Crystal record: BaPbSr2Hf4O12 (P4/mmm)

This crystal was derived from BaSrHf2O6 (Pmm2; itself made from BaTiO3 by substitution) by replacing 50% of the Ba by Pb in an ordered pattern.

r2SCAN: meta-GGA DFT (VASP), gave the structure
PBE: plane-wave DFT (VASP), relaxed for itself
SevenNet-l3i5+D3(BJ): machine-learned potential, relaxed for itself

Computing times, on virtual CPUs of a shared server
Method | k-points | One run
r2SCAN (VASP) | 4×4×3 | 3.6 min on 8 CPUs
PBE (VASP) | 4×4×3 | 4.9 min on 2 CPUs
SCAN (VASP) | 4×4×3 | 8.2 min on 4 CPUs
SevenNet-l3i5+D3(BJ) | n/a | 1.6 s on 1 CPU
One run is the wall time to compute the 20-atom cell from scratch, at fixed geometry with those k-points, plus any analysis of its bands, orbitals and charges, which differs between methods.

A machine-learned potential finds that this structure, once disturbed, distorts and gains at least 18 meV per atom. Spin-orbit coupling is left out of the properties listed below, though the crystal holds Pb.

data_BaPbSr2Hf4O12
_symmetry_space_group_name_H-M 'P4/mmm'
_symmetry_Int_Tables_number 123
_cell_length_a 5.83
_cell_length_b 5.83
_cell_length_c 8.249
_cell_angle_alpha 90
_cell_angle_beta 90
_cell_angle_gamma 90
loop_
_atom_site_label
_atom_site_fract_x
_atom_site_fract_y
_atom_site_fract_z
O1 0.2499 0.2499 0.2559
O2 0 0.5 0
O3 0 0.5 0.5
Sr1 0.5 0.5 0.5
Sr2 0 0 0.5
Pb1 0.5 0.5 0
Ba1 0 0 0
Hf1 0 0.5 0.2522

Hf has 6 O at 2.04 to 2.08 Å.

Property | Method and value
Band gap (eV) | r2SCAN gives 4.06, PBE gives 3.47
Formation energy (eV/atom) | r2SCAN gives −3.506, PBE gives −3.181, SevenNet-l3i5+D3(BJ) gives −3.247
Volume per atom (Å³) | r2SCAN gives 14.02, PBE gives 14.35, SevenNet-l3i5+D3(BJ) gives 14.18

In r2SCAN the gap is indirect; the valence edge is mainly O p; the conduction edge is mainly Pb p.

At 0 K, SevenNet-l3i5+D3(BJ) finds it unstable, with imaginary vibration at the zone centre (down to 143i cm⁻¹).